Tetragonal BaAg2GaS4 from first principles

This crystal was modelled from SrAg2GaS4 (I-42m) by replacing Sr by Ba.

We optimised the atoms and lattice with plane-wave r2SCAN in our DFT code, keeping the symmetry. For comparison we relaxed it with PBEsol (our DFT code) and the machine-learned potential MACE-MPA-0.

Computing times, on virtual CPUs of a shared AMD EPYC server
Method | k-points | One run
r2SCAN (our DFT code) | 8×8×8 | 1.8 min on 1 CPU
r2SCAN (GPAW) | 8×8×8 | not given
PBEsol (our DFT code) | 8×8×8 | 62 s on 1 CPU
r2SCAN (our DFT code, second run) | 8×8×8 | 56 s on 1 CPU
HSE06 (our DFT code) | 7×7×7 | 67 s on 8 CPUs
HISS (our DFT code) | 7×7×7 | 58 s on 8 CPUs
MACE-MPA-0 | n/a | under 1 s on 1 CPU
One run is the wall time to compute the 8-atom cell from scratch, at fixed geometry with those k-points, plus any analysis of its bands, orbitals and charges, which differs between methods.

The formation energy's elemental references include the S8 molecule. The density of states is a broadened average over interpolated bands, and can be 20% or more from the value at the Fermi level itself.

The crystal is tetragonal (I-42m). Its primitive cell in fractional coordinates:
a, b, c = 6.235, 6.235, 6.235 Å; α, β, γ = 113.64°, 113.64°, 101.41°
S 0.5296 0.5296 0.3886
S 0.4704 0.8591 0
S 0.1409 0.1409 0.6114
S 0.8591 0.4704 0
Ga 0.5 0.5 0
Ba 0 0 0
Ag 0.75 0.25 0.5
Ag 0.25 0.75 0.5

Formation energy (eV/atom): r2SCAN gives −0.995, PBEsol gives −0.852, MACE-MPA-0 gives −0.808
Volume per atom (Å³): r2SCAN gives 22.99, PBEsol gives 22.06, MACE-MPA-0 gives 23.59
Bulk modulus (GPa): MACE-MPA-0 gives 48
Density of states at E_F (states/eV per atom): r2SCAN gives 0.39, PBEsol gives 0.37
Highest phonon at Γ (cm⁻¹): PBEsol gives 339, MACE-MPA-0 gives 305

It has no band gap in r2SCAN, and the states at the Fermi level are mainly S p and Ag d. It has none in HSE06 or HISS either.

At 0 K, PBEsol finds an imaginary vibration in a supercell of 64 atoms, which may only come from too few k-points.